Orthorhombic In2Al3P5 from first principles

The starting structure is that of AlP (F-43m), with 2/5 of the Al replaced by In in one ordered arrangement.

Method
We optimised the atoms and lattice with plane-wave PBEsol in our DFT code, keeping the symmetry. We then ran the hybrid HSE06@PBE (GPAW) and SCAN (VASP) on the result. For comparison we relaxed it with the machine-learned potential PET-OMAD-S+D3(BJ).

Computing times, on virtual CPUs of a shared Intel Xeon (Granite Rapids) server
Method | k-points | One run
PBEsol (our DFT code) | 7×7×7 | 3.4 min on 1 CPU
SCAN (VASP) | 7×7×7 | not given
HSE06@PBE (GPAW) | 4×4×4 | not given
PET-OMAD-S+D3(BJ) | n/a | under 1 s on 1 CPU
One run is the wall time to compute the 10-atom cell from scratch, at fixed geometry with those k-points, plus any analysis of its bands, orbitals and charges, which differs between methods.

The formation energy's elemental references include orthorhombic P.

Properties
Band gap (eV): PBEsol gives 1.16, HSE06@PBE gives 1.94, SCAN gives 1.56
Formation energy (eV/atom): PBEsol gives −0.420, PET-OMAD-S+D3(BJ) gives −0.359
Volume per atom (Å³): PBEsol gives 22.26, PET-OMAD-S+D3(BJ) gives 21.69
Bulk modulus (GPa): PET-OMAD-S+D3(BJ) gives 80
Highest TO phonon at Γ (cm⁻¹): PBEsol gives 438, PET-OMAD-S+D3(BJ) gives 448

In PBEsol the gap is direct; the valence edge is mainly P p; the conduction edge is mainly Al p and P s.

Stability
At 0 K, PBEsol finds no imaginary vibration at the zone centre.

Structure
Orthorhombic, Imm2 (No. 44), with a = 3.977 Å, b = 19.922 Å, c = 5.620 Å
Al 4d (0, 0.4057, 0.999), 2a (0, 0, 0.997)
P 4d (0, 0.0932, 0.735), 2b (1/2, 0, 0.237), 4d (0, 0.3062, 0.773)
In 4d (0, 0.1965, 0.000)

Al has 4 P at 2.36 to 2.40 Å; In has 4 P at 2.51 to 2.54 Å.